Relaxed structures: Ba2MgInGe2

In Ba2MgInGe2, a fraction x of the Ge atoms was replaced by Si. Every composition used one cell of 12 atoms with 4 of these sites, and the atoms and the lattice relaxed.

Ba2MgInSi2 (Pmm2), relaxed in PBEsol:
{"group": "Pmm2", "cell": {"a": 4.553, "b": 4.936, "c": 7.897}, "sites": [["Ba", "1a", 0, 0, 0.4956], ["Ba", "1c", 0.5, 0, 0.0036], ["In", "1d", 0.5, 0.5, 0.3375], ["Mg", "1b", 0, 0.5, 0.8295], ["Si", "1b", 0, 0.5, 0.1645], ["Si", "1d", 0.5, 0.5, 0.6692]]}
